Tetragonal TiTa2Al from first principles

This crystal was modelled from TiW2Al (P4/mmm; itself made from TiCo2Al by substitution) by replacing W by Ta.

We optimised the atoms and lattice with plane-wave PBEsol, keeping the symmetry. For comparison we relaxed it with the machine-learned potential PET-OMAD-S.

Computing times, on virtual CPUs of a shared Intel Xeon (Granite Rapids) server
Method | k-points | One run
PBEsol | 11×11×6 | 20 s on 1 CPU
r2SCAN | 11×11×6 | 11 s on 1 CPU
PET-OMAD-S | n/a | under 1 s on 1 CPU
One run is the wall time to compute the 4-atom cell from scratch, at fixed geometry with those k-points, plus any analysis of its bands, orbitals and charges, which differs between methods.

PBEsol: This metal's shear constants change too much with the k-mesh or smearing to give. The plasma energy is the unscreened one, from the bands' slopes on the Fermi surface, which was sampled on a fine grid of its own, and not on the k-mesh. It is not the plasmon's energy, which is shifted by transitions between bands. Among metals that have been measured, Drude fits to optical data mostly come within 10% of such values for simple and noble metals. They are up to about 40% lower for transition metals and their compounds, and lower still for strongly correlated ones. The mean over directions is a root mean square. Spin-orbit coupling can matter with Ta: in tests on metals with 5d elements, it lowered the plasma energy by 5% typically and 17% at most. The product ρλ of resistivity and mean free path follows from the Fermi surface alone, which was sampled on a fine grid of its own, and not on the k-mesh. It assumes one mean free path λ for all electrons, and gives neither ρ nor λ by itself. The smaller it is, the less resistivity a thin film's or wire's surfaces add. As a guide to real films it is rough: among metals that have been measured, fits to resistivity against thickness match it for some, and are larger for most, at times tenfold. The mean over directions is a harmonic one. Spin-orbit coupling can matter with Ta: in tests on W and Pt, it raised ρλ by 10 to 25%.

The crystal is tetragonal (P4/mmm). Its primitive cell in POSCAR format:
TiTa2Al
1.0
3.3653 0 0
0 3.3653 0
0 0 5.8725
Al Ti Ta
1 1 2
Direct
0 0 0
0 0 0.5
0.5 0.5 0.2501
0.5 0.5 0.7499

Formation energy (eV/atom): PBEsol gives −0.058, PET-OMAD-S gives −0.055
Volume per atom (Å³): PBEsol gives 16.63, PET-OMAD-S gives 16.77
Drude plasma energy (mean over directions), in eV: PBEsol gives 4.58
Resistivity times mean free path, ρλ (mean over directions), in 10⁻¹⁶ Ω m²: PBEsol gives 8.30

It has no band gap in PBEsol, and the states at the Fermi level are mainly Ta d and Ti d.

At 0 K, PBEsol finds an imaginary vibration in a supercell of 72 atoms, which may only come from too few k-points.